Relaxed structures: MgPbSn4Se6

One point defect at a time was put into MgPbSn4Se6: Se vacancy (site 4 of 4); Sn vacancy (site 2 of 2). The perfect cell has 24 atoms. Its lattice was held, and the atoms relaxed.

MgPbSn4Se6 (P2/m), relaxed in rSCAN (VASP):
{"group": "P2/m", "cell": {"a": 7.35, "b": 4.226, "c": 10.29, "beta": 90.24}, "sites": [["Mg", "1a", 0, 0, 0], ["Pb", "1e", 0.5, 0.5, 0], ["Se", "1c", 0, 0, 0.5], ["Se", "1h", 0.5, 0.5, 0.5], ["Se", "2m", 0.3084, 0, 0.1599], ["Se", "2n", 0.1491, 0.5, 0.8447], ["Sn", "2m", 0.3277, 0, 0.6658], ["Sn", "2n", 0.1634, 0.5, 0.3271]]}

MgPbSn4Se6 (P2/m), relaxed in MS-B86bl (VASP):
{"group": "P2/m", "cell": {"a": 7.389, "b": 4.225, "c": 10.336, "beta": 90.38}, "sites": [["Mg", "1a", 0, 0, 0], ["Pb", "1e", 0.5, 0.5, 0], ["Se", "1c", 0, 0, 0.5], ["Se", "1h", 0.5, 0.5, 0.5], ["Se", "2m", 0.3106, 0, 0.1613], ["Se", "2n", 0.1491, 0.5, 0.845], ["Sn", "2m", 0.3298, 0, 0.6663], ["Sn", "2n", 0.1631, 0.5, 0.328]]}

A neutral Se vacancy (site 4 of 4) in MgPbSn4Se6 (P2/m), 24-atom cell, relaxed in r2SCAN (VASP):
23
Lattice="0 8.4467 0 -7.374 4.2234 -0.0253 0.036 -4.2234 10.3009" pbc="T T T"
Pb -3.732 2.142 0.018
Se -2.138 4.228 1.503
Se -6.291 6.178 1.525
Se -6.345 10.778 1.617
Se -2.393 8.442 1.758
Sn -5.191 4.226 3.284
Sn -1.171 2.201 3.357
Sn -1.273 6.428 3.408
Sn -4.59 8.287 3.763
Se 0.016 -0.006 5.054
Se -3.672 2.026 5.135
Se 0.013 4.218 5.242
Sn -2.755 -0.16 6.507
Sn -6.174 2.201 6.913
Sn -6.072 6.429 6.862
Sn -2.153 4.226 6.986
Se -4.952 -0.005 8.512
Se -1.054 -2.269 8.745
Se -1 2.332 8.653
Se -5.207 4.228 8.767
Mg 0.033 -0.227 10.298
Pb -3.613 2.142 10.252
Mg 0.033 4.223 10.298

A neutral Se vacancy (site 4 of 4) in MgPbSn4Se6 (P2/m), 24-atom cell, relaxed in PBEsol (VASP):
23
Lattice="0 8.3619 0 -7.2883 4.181 -0.0196 0.028 -4.181 10.1815" pbc="T T T"
Pb -3.698 2.109 0.03
Se -6.193 6.18 1.535
Se -2.202 4.192 1.577
Se -6.279 10.584 1.608
Se -2.359 8.363 1.721
Sn -5.04 4.177 3.263
Sn -1.169 2.139 3.353
Sn -1.319 6.328 3.437
Sn -4.632 8.196 3.619
Se -7.27 4.186 5.023
Se -3.633 2.014 5.078
Se 0.003 4.186 5.133
Sn -2.635 -0.166 6.538
Sn -5.948 6.328 6.719
Sn -6.098 2.139 6.804
Sn -2.227 4.177 6.894
Se -4.908 0.001 8.435
Se -0.988 2.222 8.548
Se -1.074 -2.182 8.621
Se -5.065 4.192 8.579
Pb -3.569 2.109 10.127
Mg 0.025 -0.028 10.179
Mg 0.025 4.178 10.179

A neutral Se vacancy (site 4 of 4) in MgPbSn4Se6 (P2/m), 24-atom cell, relaxed in rSCAN (VASP):
23
Lattice="0 8.4523 0 -7.3497 4.2261 -0.015 0.0215 -4.2261 10.2899" pbc="T T T"
Pb -3.721 2.144 0.022
Se -2.134 4.23 1.506
Se -6.265 6.182 1.539
Se -6.318 10.791 1.625
Se -2.395 8.449 1.759
Sn -5.162 4.223 3.295
Sn -1.171 2.201 3.356
Sn -1.273 6.437 3.407
Sn -4.593 8.295 3.755
Se -7.335 4.22 5.035
Se -3.667 2.024 5.135
Se 0 4.22 5.235
Sn -2.743 -0.157 6.515
Sn -6.164 2.201 6.914
Sn -6.062 6.437 6.863
Sn -2.173 4.223 6.974
Se -4.94 -0.003 8.511
Se -1.017 2.339 8.644
Se -1.07 -2.27 8.731
Se -5.201 4.23 8.764
Pb -3.614 2.144 10.247
Mg 0.018 -4.222 10.287
Mg 0.018 -0.241 10.287

A neutral Se vacancy (site 4 of 4) in MgPbSn4Se6 (P2/m), 24-atom cell, relaxed in MS-B86bl (VASP):
23
Lattice="0 8.4498 0 -7.3885 4.2249 -0.0243 0.0345 -4.2249 10.3356" pbc="T T T"
Pb -3.747 2.15 0.021
Se -2.183 4.23 1.544
Se -6.295 6.194 1.536
Se -6.371 10.736 1.601
Se -2.411 8.452 1.765
Sn -5.212 4.191 3.282
Sn -1.165 2.195 3.36
Sn -1.319 6.447 3.45
Sn -4.63 8.28 3.776
Se 0.007 -0.002 5.092
Se -3.68 2.028 5.153
Se -7.368 8.448 5.214
Sn -2.731 -0.17 6.53
Sn -6.195 2.195 6.946
Sn -6.042 6.447 6.856
Sn -2.148 4.191 7.024
Se -4.949 0.002 8.54
Se -0.99 2.286 8.705
Se -1.066 -2.256 8.77
Se -5.178 4.23 8.762
Mg 0.031 -0.121 10.333
Pb -3.613 2.15 10.285
Mg 0.031 4.223 10.333

A neutral Se vacancy (site 4 of 4) in MgPbSn4Se6 (P2/m), 24-atom cell, relaxed in optB88-vdW (SIESTA):
23
Lattice="0 8.5731 0 -7.4654 4.2866 -0.0213 0.0303 -4.2866 10.4759" pbc="T T T"
Pb -3.789 2.158 0.039
Se -6.353 6.313 1.545
Se -2.205 4.31 1.573
Se -6.436 10.887 1.615
Se -2.415 8.567 1.757
Sn -5.169 4.282 3.344
Sn -1.194 2.204 3.432
Sn -1.348 6.471 3.525
Sn -4.735 8.411 3.699
Se -3.721 2.052 5.225
Se -7.426 4.294 5.155
Se -0.016 4.294 5.294
Sn -2.707 -0.162 6.75
Sn -6.094 6.471 6.924
Sn -6.248 2.204 7.017
Sn -2.273 4.282 7.105
Se -5.027 -0.006 8.692
Se -1.006 2.314 8.834
Se -1.089 -2.26 8.904
Se -5.237 4.31 8.876
Pb -3.653 2.158 10.41
Mg 0.027 -0.046 10.473
Mg 0.027 4.283 10.473

A neutral Sn vacancy (site 2 of 2) in MgPbSn4Se6 (P2/m), 24-atom cell, relaxed in r2SCAN (VASP):
23
Lattice="0 8.4467 0 -7.374 4.2234 -0.0253 0.036 -4.2234 10.3009" pbc="T T T"
Pb -3.726 6.385 0.04
Pb -3.726 10.508 0.04
Mg -0.069 0 0.096
Se -6.269 6.198 1.566
Se -6.269 10.695 1.566
Se -2.166 4.223 1.671
Se -2.273 8.447 1.716
Sn -5.111 4.223 3.273
Sn -1.23 2.11 3.395
Sn -1.23 6.337 3.395
Se -3.558 2.122 5.147
Se -7.309 4.223 5.113
Se -3.558 6.325 5.147
Se -0.011 4.223 5.204
Sn -2.413 4.223 6.718
Sn -2.567 0 6.766
Sn -6.204 2.079 6.902
Sn -6.204 6.368 6.902
Se -4.934 0 8.532
Se -5.086 4.223 8.698
Se -0.943 -2.121 8.763
Se -0.943 2.121 8.763
Mg 0.008 0 10.225

A neutral Sn vacancy (site 2 of 2) in MgPbSn4Se6 (P2/m), 24-atom cell, relaxed in PBEsol (VASP):
23
Lattice="0 8.3619 0 -7.2883 4.181 -0.0196 0.028 -4.181 10.1815" pbc="T T T"
Pb -3.66 6.322 0.034
Mg -7.261 8.362 -0.009
Pb -3.66 10.402 0.034
Mg -0.055 0 0.09
Se -6.237 6.189 1.532
Se -6.237 10.535 1.532
Se -2.255 4.181 1.672
Se -2.273 8.362 1.685
Sn -4.914 4.181 3.311
Sn -1.181 2.084 3.357
Sn -1.181 6.278 3.357
Se -3.588 2.125 5.106
Se -7.258 4.181 5.064
Se -0.002 4.181 5.099
Se -3.588 6.237 5.106
Sn -2.39 4.181 6.683
Sn -2.451 0 6.795
Sn -6.069 2.056 6.773
Sn -6.069 6.306 6.773
Se -4.941 0 8.473
Se -5.007 4.181 8.52
Se -1.016 -2.052 8.618
Se -1.016 2.052 8.618

A neutral Sn vacancy (site 2 of 2) in MgPbSn4Se6 (P2/m), 24-atom cell, relaxed in rSCAN (VASP):
23
Lattice="0 8.4523 0 -7.3497 4.2261 -0.015 0.0215 -4.2261 10.2899" pbc="T T T"
Pb -3.709 6.387 0.044
Pb -3.709 10.517 0.044
Mg -0.071 8.452 0.096
Se -6.25 6.201 1.57
Se -6.25 10.704 1.57
Se -2.172 4.226 1.669
Se -2.274 8.452 1.715
Sn -5.089 4.226 3.281
Sn -1.227 2.109 3.392
Sn -1.227 6.343 3.392
Se -7.292 4.226 5.116
Se -3.558 2.127 5.151
Se -0.022 4.226 5.202
Se -3.558 6.325 5.151
Sn -2.415 4.226 6.718
Sn -2.564 0 6.767
Sn -6.188 2.079 6.903
Sn -6.188 6.373 6.903
Se -4.926 0 8.53
Se -5.079 4.226 8.693
Se -0.962 -2.122 8.75
Se -0.962 2.122 8.75
Mg -0.006 0 10.218

A neutral Sn vacancy (site 2 of 2) in MgPbSn4Se6 (P2/m), 24-atom cell, relaxed in MS-B86bl (VASP):
23
Lattice="0 8.4498 0 -7.3885 4.2249 -0.0243 0.0345 -4.2249 10.3356" pbc="T T T"
Pb -3.724 6.385 0.043
Pb -3.724 10.514 0.043
Mg -0.07 0 0.099
Se -6.285 6.214 1.559
Se -6.285 10.686 1.559
Se -2.204 4.225 1.683
Se -2.285 8.45 1.724
Sn -5.106 4.225 3.277
Sn -1.225 2.112 3.422
Sn -1.225 6.338 3.422
Se -7.325 4.225 5.135
Se -3.577 2.136 5.171
Se -0.01 4.225 5.219
Se -3.577 6.314 5.171
Sn -2.421 4.225 6.749
Sn -2.553 0 6.793
Sn -6.207 2.079 6.925
Sn -6.207 6.371 6.925
Se -4.94 0 8.568
Se -5.079 4.225 8.705
Se -0.969 -2.114 8.777
Se -0.969 2.114 8.777
Mg 0.012 0 10.27

A neutral Sn vacancy (site 2 of 2) in MgPbSn4Se6 (P2/m), 24-atom cell, relaxed in optB88-vdW (SIESTA):
23
Lattice="0 8.5731 0 -7.4654 4.2866 -0.0213 0.0303 -4.2866 10.4759" pbc="T T T"
Pb -3.751 6.483 0.031
Pb -3.751 10.663 0.031
Mg -0.063 0 0.111
Se -6.383 6.32 1.556
Se -6.383 10.826 1.556
Se -2.255 4.287 1.678
Se -2.308 8.573 1.714
Sn -5.085 4.287 3.349
Sn -1.219 2.139 3.443
Sn -1.219 6.434 3.443
Se -7.411 4.287 5.206
Se -3.658 2.164 5.265
Se -0.007 4.287 5.268
Se -3.658 6.409 5.265
Sn -2.455 4.287 6.864
Sn -2.543 0 6.992
Sn -6.23 2.109 6.978
Sn -6.23 6.465 6.978
Se -5.045 0 8.732
Se -5.157 4.287 8.819
Se -1.008 -2.123 8.915
Se -1.008 2.123 8.915
Mg 0.03 0 10.438
